Tetragonal SmMn2Sn2 from first principles

This crystal was modelled from SmMn2Ge2 (I4/mmm) by replacing Ge by Sn.

Structure relaxed by PBEsol in our DFT code. Also run on that structure: the hybrid HSE06 (our DFT code) and PBEsol+U (VASP; U = 6 eV on Sm f).

Computing times, on virtual CPUs of a shared AMD EPYC server
Method | k-points | One run
PBEsol (our DFT code) | 9×9×9 | 86 s on 2 CPUs
PBEsol+U (VASP) | 9×9×9 | not given
r2SCAN (VASP) | 9×9×9 | not given
HSE06 (our DFT code) | 7×7×7 | 6.2 min on 8 CPUs
HISS (our DFT code) | 7×7×7 | 6.5 min on 8 CPUs
PBEsol+DMFT (w2dynamics) | 10×10×10 | not given
One run is the wall time to compute the 5-atom cell from scratch, at fixed geometry with those k-points, plus any analysis of its bands, orbitals and charges, which differs between methods. DMFT's k-points and times are for primitive cells, which can have fewer atoms, and one run covers its bands and all the iterations of its loop.

The formation energy's elemental references include antiferromagnetic fcc Mn. PBEsol: Without U the 4f levels lie too near the Fermi level. HSE06: An open 4f shell can settle in one of several states, which need not be the lowest. PBEsol+U: An open 4f shell can settle in one of several states. HSE06 tends to make a metal's bands too wide and its moments too large, so a GGA is often nearer to measurement. The density of states is a broadened average over interpolated bands, and can be 20% or more from the value at the Fermi level itself. Bulk SmMn2Sn2 was computed with parallel spins. At its relaxed geometry under PBEsol, the lower of two antiparallel starts ends about 95 meV per magnetic atom lower, so the moment, gap and stability given are not the ground state's.

Tetragonal, I4/mmm (No. 139), with a = 4.286 Å, c = 11.796 Å
Mn 4d (0, 1/2, 1/4)
Sn 4e (0, 0, 0.3774)
Sm 2a (0, 0, 0)

Property | PBEsol | HSE06 | PBEsol+U
Formation energy (eV/atom) | −0.103 | n/a | n/a
Spin moment per atom (μB) | 2.39 | 2.83 | 2.41
Volume per atom (Å³) | 21.66 | n/a | n/a
Density of states at E_F (states/eV per atom) | 2.93 | 0.34 | 1.02

It has no band gap in PBEsol, and the states at the Fermi level are mainly Sm f and Mn d. It has none in HSE06 or HISS either. r2SCAN in the program VASP disagrees on the formation energy, giving −0.385 eV/atom. Dynamical mean-field theory (PBEsol+DMFT in w2dynamics; U = 6 eV and J = 0.76 eV on Mn d; no 4f states) describes the paramagnet at 600 K. Such results depend on U and J. The paramagnet is a bad metal, in which d electrons of Mn scatter too strongly to form quasiparticles, so it has no mass enhancement. It has unscreened d moments of up to 3.3 μB.

At 0 K, the machine-learned potential SevenNet-0 finds no imaginary vibration in a supercell of 40 atoms.